Relaxed structures: Y3Ni2AuIn3

Films of Y3Ni2AuIn3 with (10-10) faces were cut to different thicknesses. Each has the bulk's composition, and bare surfaces. Indices refer to the conventional cell of the ordered crystal (P-62m). The in-plane lattice was held at the bulk's, and all atoms relaxed.

Y3Ni2AuIn3 (P-62m), relaxed in PBEsol:
{"group": "P-62m", "cell": {"a": 7.519, "c": 3.768}, "sites": [["Au", "1b", 0, 0, 0.5], ["In", "3f", 0, 0.276, 0], ["Ni", "2c", "1/3", "2/3", 0], ["Y", "3g", 0, 0.5936, 0.5]]}

The (10-10) surface of Y3Ni2AuIn3 (P-62m), 6.5 Å film, relaxed in r2SCAN:
9
Lattice="7.6001 0 0 0 3.7942 0 0 0 18.3023" pbc="T T F"
Y 5.51 0 6.636
In 2.682 1.897 7.06
Ni 7.577 1.897 7.248
Y 0.734 0 9.151
Au 3.738 0 9.151
In 5.792 1.897 9.151
Ni 7.577 1.897 11.054
In 2.682 1.897 11.243
Y 5.51 0 11.666

The (10-10) surface of Y3Ni2AuIn3 (P-62m), 6.5 Å film, relaxed in PBEsol:
9
Lattice="7.5193 0 0 0 3.7671 0 0 0 18.3023" pbc="T T F"
Y 5.479 0 6.655
In 2.656 1.884 7.088
Ni 7.494 1.884 7.26
Y 0.702 0 9.151
Au 3.684 0 9.151
In 5.711 1.884 9.151
Ni 7.494 1.884 11.042
In 2.656 1.884 11.214
Y 5.479 0 11.648

The (10-10) surface of Y3Ni2AuIn3 (P-62m), 13.0 Å film, relaxed in r2SCAN:
18
Lattice="7.6001 0 0 0 3.7942 0 0 0 24.8145" pbc="T T F"
Y 5.517 0 6.631
In 2.688 1.897 6.965
Ni 7.564 1.897 7.241
Au 3.763 0 9.041
Y 0.741 0 9.102
In 5.848 1.897 9.239
In 2.762 1.897 10.912
Ni 0.008 1.897 11.313
Y 5.31 0 11.82
Y 1.51 0 12.995
Ni 3.808 1.897 13.502
In 6.562 1.897 13.902
In 2.048 1.897 15.576
Y 4.541 0 15.713
Au 7.563 0 15.773
Ni 3.764 1.897 17.574
In 6.488 1.897 17.85
Y 1.717 0 18.183

The (10-10) surface of Y3Ni2AuIn3 (P-62m), 13.0 Å film, relaxed in PBEsol:
18
Lattice="7.5193 0 0 0 3.7671 0 0 0 24.8145" pbc="T T F"
Y 5.507 0 6.686
In 2.659 1.884 7.021
Ni 7.485 1.884 7.293
Au 3.716 0 9.064
Y 0.715 0 9.151
In 5.773 1.884 9.277
In 2.73 1.884 10.921
Ni 0.001 1.884 11.332
Y 5.251 0 11.83
Y 1.492 0 12.985
Ni 3.76 1.884 13.482
In 6.489 1.884 13.894
In 2.014 1.884 15.537
Y 4.475 0 15.663
Au 7.475 0 15.75
Ni 3.726 1.884 17.522
In 6.419 1.884 17.793
Y 1.747 0 18.128

The (10-10) surface of Y3Ni2AuIn3 (P-62m), 19.5 Å film, relaxed in r2SCAN:
27
Lattice="7.6001 0 0 0 3.7942 0 0 0 31.3267" pbc="T T F"
Y 5.532 0 6.593
In 2.691 1.897 6.935
Ni 7.57 1.897 7.198
Au 3.767 0 9.007
Y 0.735 0 9.069
In 5.852 1.897 9.202
In 2.749 1.897 10.874
Ni 0.003 1.897 11.284
Y 5.299 0 11.781
Y 1.544 0 12.987
Ni 3.797 1.897 13.475
In 6.557 1.897 13.844
Au 0.001 0 15.663
Y 4.517 0 15.663
In 2.093 1.897 15.663
In 6.557 1.897 17.483
Ni 3.797 1.897 17.852
Y 1.544 0 18.34
Y 5.299 0 19.546
Ni 0.003 1.897 20.042
In 2.749 1.897 20.453
In 5.852 1.897 22.125
Y 0.735 0 22.258
Au 3.767 0 22.319
Ni 7.57 1.897 24.129
In 2.691 1.897 24.391
Y 5.532 0 24.734

The (10-10) surface of Y3Ni2AuIn3 (P-62m), 19.5 Å film, relaxed in PBEsol:
27
Lattice="7.5193 0 0 0 3.7671 0 0 0 31.3267" pbc="T T F"
Y 5.518 0 6.684
In 2.664 1.884 7.029
Ni 7.49 1.884 7.288
Au 3.72 0 9.065
Y 0.711 0 9.154
In 5.778 1.884 9.278
In 2.721 1.884 10.92
Ni 0.001 1.884 11.338
Y 5.242 0 11.829
Y 1.53 0 13.012
Ni 3.754 1.884 13.498
In 6.485 1.884 13.867
Y 4.46 0 15.663
Au 7.517 0 15.663
In 2.066 1.884 15.663
In 6.485 1.884 17.46
Ni 3.754 1.884 17.829
Y 1.53 0 18.315
Y 5.242 0 19.498
Ni 0.001 1.884 19.989
In 2.721 1.884 20.407
In 5.778 1.884 22.049
Y 0.711 0 22.173
Au 3.72 0 22.261
Ni 7.49 1.884 24.039
In 2.664 1.884 24.298
Y 5.518 0 24.642
